Relaxed structures: Al2SiO5

In Al2SiO5, one O atom in 20 (next to 1 Si) was replaced by N, F or P. All runs used one cell of 32 atoms, in which the atoms and the lattice relaxed.

N substituting for O (next to 1 Si) in Al2SiO5 (Pnma), 1 in 20, spin-polarized, relaxed in r2SCAN (VASP):
32
Lattice="0 5.7766 0 0.0256 0 7.5407 7.6974 0 0.0264" pbc="T T T"
O 3.83 4.332 0.138
O 1.685 2.956 0.913
O 1.685 5.709 0.913
Al 2.655 1.444 1.128
O 7.169 1.444 1.091
Si 2.576 4.332 1.101
O 6.996 4.332 1.083
Si 6.505 4.332 2.647
O 3.354 1.444 2.73
Al 6.532 1.444 2.714
N 3.212 4.332 2.686
O 5.605 2.971 2.874
O 5.605 5.694 2.874
O 0.072 4.332 3.578
Al 3.878 0.006 3.804
Al 3.878 2.882 3.804
O 0.041 1.444 3.9
O 2.152 0.074 4.739
O 2.152 2.814 4.739
Si 1.248 1.444 4.922
O 4.557 1.444 4.871
Al 1.204 4.332 4.866
O 4.4 4.332 4.883
Si 5.084 1.444 6.424
O 0.681 1.444 6.457
O 0.507 4.332 6.462
Al 5.076 4.332 6.481
O 5.996 0.085 6.629
O 5.996 2.803 6.629
O 3.857 1.444 7.42
Al 7.704 0.007 7.558
Al 7.704 2.881 7.558

N substituting for O (next to 1 Si) in Al2SiO5 (Pnma), 1 in 20, spin-polarized, relaxed in PBEsol (VASP):
32
Lattice="0 5.7993 0 0.0294 0 7.5553 7.723 0 0.0302" pbc="T T T"
O 3.839 4.349 0.153
O 1.681 2.966 0.922
O 1.681 5.733 0.922
Al 2.66 1.45 1.13
O 7.189 1.45 1.093
Si 2.577 4.349 1.122
O 7.009 4.349 1.077
O 3.368 1.45 2.736
Al 6.554 1.45 2.724
N 3.221 4.349 2.703
Si 6.529 4.349 2.653
O 5.624 2.983 2.884
O 5.624 5.716 2.884
O 0.086 4.349 3.572
Al 3.893 0.003 3.809
Al 3.893 2.896 3.809
O 0.046 1.45 3.907
O 2.171 0.075 4.755
O 2.171 2.825 4.755
Si 1.259 1.45 4.931
O 4.583 1.45 4.87
Al 1.218 4.349 4.87
O 4.414 4.349 4.9
Si 5.104 1.45 6.435
O 0.691 1.45 6.476
O 0.513 4.349 6.473
Al 5.098 4.349 6.504
O 6.023 0.086 6.641
O 6.023 2.814 6.641
O 3.863 1.45 7.425
Al 7.732 0.007 7.574
Al 7.732 2.892 7.574

F substituting for O (next to 1 Si) in Al2SiO5 (Pnma), 1 in 20, relaxed in r2SCAN (VASP):
32
Lattice="0 5.831 0 0.0424 0 7.5611 7.7148 0 0.0433" pbc="T T T"
O 3.877 4.373 0.112
Si 2.554 4.373 0.947
O 1.71 2.97 0.957
O 1.71 5.776 0.957
O 7.167 1.458 1.087
O 7.023 4.373 1.122
Al 2.69 1.458 1.178
F 3.143 4.373 2.605
Al 6.54 1.458 2.719
Si 6.502 4.373 2.683
O 3.39 1.458 2.788
O 5.586 2.998 2.897
O 5.586 5.749 2.897
O 7.727 4.373 3.693
Al 3.93 0.074 3.9
O 0.026 1.458 3.901
Al 3.93 2.841 3.9
O 2.162 0.075 4.709
O 2.162 2.841 4.709
O 4.367 4.373 4.831
Si 1.244 1.458 4.915
Al 1.204 4.373 4.885
O 4.582 1.458 4.958
Al 5.12 4.373 6.439
O 0.711 1.458 6.471
Si 5.149 1.458 6.511
O 0.578 4.373 6.523
O 6.045 0.073 6.633
O 6.045 2.843 6.633
O 3.939 1.458 7.523
Al 7.737 0.009 7.598
Al 7.737 2.906 7.598

F substituting for O (next to 1 Si) in Al2SiO5 (Pnma), 1 in 20, relaxed in PBEsol (VASP):
32
Lattice="0 5.8542 0 0.0403 0 7.5828 7.7366 0 0.0411" pbc="T T T"
O 3.88 4.391 0.104
Si 2.547 4.391 0.94
O 1.703 2.975 0.97
O 1.703 5.807 0.97
O 7.176 1.464 1.083
O 7.037 4.391 1.118
Al 2.699 1.464 1.178
F 3.145 4.391 2.616
Al 6.552 1.464 2.725
Si 6.519 4.391 2.69
O 3.398 1.464 2.797
O 5.594 3.009 2.897
O 5.594 5.772 2.897
O 7.746 4.391 3.708
Al 3.939 0.072 3.907
O 0.023 1.464 3.912
Al 3.939 2.855 3.907
O 2.173 0.075 4.728
O 2.173 2.853 4.728
O 4.38 4.391 4.84
Si 1.247 1.464 4.93
Al 1.211 4.391 4.903
O 4.602 1.464 4.963
O 0.718 1.464 6.497
Si 5.17 1.464 6.526
Al 5.135 4.391 6.456
O 6.071 0.07 6.641
O 6.071 2.858 6.641
O 0.596 4.391 6.555
O 3.95 1.464 7.539
Al 7.757 0.011 7.621
Al 7.757 2.917 7.621

P substituting for O (next to 1 Si) in Al2SiO5 (Pnma), 1 in 20, spin-polarized, relaxed in r2SCAN (VASP):
32
Lattice="0 5.8244 0 0.1318 0 7.6961 7.7774 0 0.1341" pbc="T T T"
O 3.864 1.456 0.149
Si 2.368 4.368 0.698
O 1.587 0.015 0.824
O 1.587 2.897 0.824
O 7.155 1.456 1.16
O 7.092 4.368 1.297
Al 2.648 1.456 1.373
P 3.425 4.368 2.501
Al 6.811 1.456 2.868
Si 6.738 4.368 2.914
O 3.474 1.456 2.976
O 5.9 2.953 3.181
O 5.9 5.783 3.181
O 0.243 4.368 3.733
O 0.411 1.456 3.757
Al 4.09 0.081 4.056
Al 4.09 2.832 4.056
O 4.652 4.368 4.942
O 2.298 0.077 4.984
Si 1.375 1.456 5.026
O 2.298 2.835 4.984
Al 1.358 4.368 5.059
O 4.674 1.456 5.208
O 0.567 1.456 6.458
O 0.558 4.368 6.643
Al 5.142 4.368 6.597
Si 5.162 1.456 6.79
O 6.04 0.052 6.95
O 6.04 2.86 6.95
O 3.559 4.368 7.23
Al 7.788 0.026 7.806
Al 7.788 2.886 7.806

P substituting for O (next to 1 Si) in Al2SiO5 (Pnma), 1 in 20, spin-polarized, relaxed in PBEsol (VASP):
32
Lattice="0 5.8489 0 0.1289 0 7.7061 7.7922 0 0.1311" pbc="T T T"
O 3.872 1.462 0.151
Si 2.347 4.387 0.688
O 1.58 0.027 0.833
O 1.58 2.897 0.833
O 7.151 1.462 1.148
O 7.105 4.387 1.294
Al 2.654 1.462 1.383
P 3.415 4.387 2.502
Al 6.819 1.462 2.864
Si 6.745 4.387 2.92
O 3.485 1.462 2.984
O 5.902 2.964 3.179
O 5.902 5.81 3.179
O 0.425 1.462 3.739
O 0.236 4.387 3.754
Al 4.098 0.08 4.058
Al 4.098 2.845 4.058
O 4.663 4.387 4.94
O 2.312 0.079 4.996
Si 1.379 1.462 5.025
O 2.312 2.845 4.996
Al 1.376 4.387 5.067
O 4.691 1.462 5.209
O 0.559 1.462 6.461
Al 5.143 4.387 6.608
O 0.587 4.387 6.671
Si 5.176 1.462 6.801
O 6.055 0.046 6.953
O 6.055 2.878 6.953
O 3.547 4.387 7.225
Al 7.799 0.028 7.814
Al 7.799 2.896 7.814
